Relaxed structures: Cu3Au

In Cu3Au, every Cu atom was replaced by Al, Pd, Ag or Pt. Each began in the structure of Cu3Au, and the atoms and the lattice relaxed within its symmetry.

Al3Au (Pm-3m), unstable to distortion according to a learned potential, relaxed in PBEsol (VASP):
{"group": "Pm-3m", "cell": {"a": 4.013}, "sites": [["Al", "3d", 0, 0, 0.5], ["Au", "1b", 0.5, 0.5, 0.5]]}

Pd3Au (Pm-3m), held on the lattice of Cu3Au, relaxed in PBEsol (VASP):
{"group": "Pm-3m", "cell": {"a": 3.714}, "sites": [["Au", "1b", 0.5, 0.5, 0.5], ["Pd", "3d", 0, 0, 0.5]]}
